Relaxed structures: GeSi6

Shear strain was applied to GeSi6 between [11-20] and [1-100]. The strain is the decrease of the right angle between them, in hundredths of a radian. Indices refer to the conventional cell of the ordered crystal (R3m). On the cubic axes of the simpler crystal in which Si and Ge aren't told apart, [11-20] is of the type <110> and [1-100] is of the type <211>. Only the atoms relaxed in the strained cells.

GeSi6 (R3m), relaxed in PBE (VASP):
{"group": "R3m", "cell": {"a": 3.893, "c": 66.697}, "sites": [["Ge", "3a", 0, 0, 0.1791], ["Ge", "3a", 0, 0, 0.4637], ["Si", "3a", 0, 0, 0.0353], ["Si", "3a", 0, 0, 0.0708], ["Si", "3a", 0, 0, 0.2154], ["Si", "3a", 0, 0, 0.3214], ["Si", "3a", 0, 0, 0.3569], ["Si", "3a", 0, 0, 0.5], ["Si", "3a", 0, 0, 0.6076], ["Si", "3a", 0, 0, 0.6431], ["Si", "3a", 0, 0, 0.7491], ["Si", "3a", 0, 0, 0.7846], ["Si", "3a", 0, 0, 0.8937], ["Si", "3a", 0, 0, 0.9292]]}

GeSi6 (R3m), +1.5% shear strain between [11-20] and [1-100], relaxed in PBE (VASP):
14
Lattice="-1.9209 3.3565 0 3.8926 0.0291 0.0001 -0.0166 -2.2472 -22.2279" pbc="T T T"
Si -0.004 0 -21.435
Si 1.942 -1.109 -20.656
Si 1.934 -1.109 -18.288
Si 1.959 1.138 -17.509
Si 1.951 1.138 -15.14
Si 0.005 0 -14.366
Ge -0.005 0 -11.941
Si 1.941 -1.109 -11.112
Ge 0.013 2.247 -8.695
Si 1.96 1.138 -7.861
Si 1.951 1.138 -5.499
Si 0.004 0 -4.722
Si -0.004 0 -2.353
Si 0.021 2.247 -1.575

GeSi6 (R3m), +3% shear strain between [11-20] and [1-100], relaxed in PBE (VASP):
14
Lattice="-1.8957 3.3419 0 3.8926 0.0583 0.0001 -0.0334 -2.2472 -22.2279" pbc="T T T"
Si -0.008 0 -21.435
Si 1.938 -1.095 -20.656
Si 1.922 -1.094 -18.288
Si 1.972 1.153 -17.509
Si 1.956 1.153 -15.14
Si 0.009 0 -14.366
Ge -0.011 0.001 -11.941
Si 1.937 -1.094 -11.111
Ge 0.025 2.248 -8.695
Si 1.972 1.153 -7.861
Si 1.956 1.153 -5.499
Si 0.009 0 -4.722
Si -0.008 0 -2.353
Si 0.042 2.247 -1.575

GeSi6 (R3m), +4.5% shear strain between [11-20] and [1-100], relaxed in PBE (VASP):
14
Lattice="-1.8704 3.3273 0 3.8926 0.0875 0.0001 -0.0503 -2.2472 -22.2279" pbc="T T T"
Si -0.011 0 -21.435
Si 1.934 -1.08 -20.656
Si 1.91 -1.079 -18.288
Si 1.985 1.167 -17.509
Si 1.962 1.168 -15.14
Si 0.014 -0.001 -14.366
Ge -0.015 0.001 -11.941
Si 0.062 2.247 -11.111
Ge 0.035 2.248 -8.695
Si 1.983 1.168 -7.861
Si 1.96 1.168 -5.499
Si 0.013 0 -4.721
Si -0.012 0 -2.353
Si 0.063 2.247 -1.574
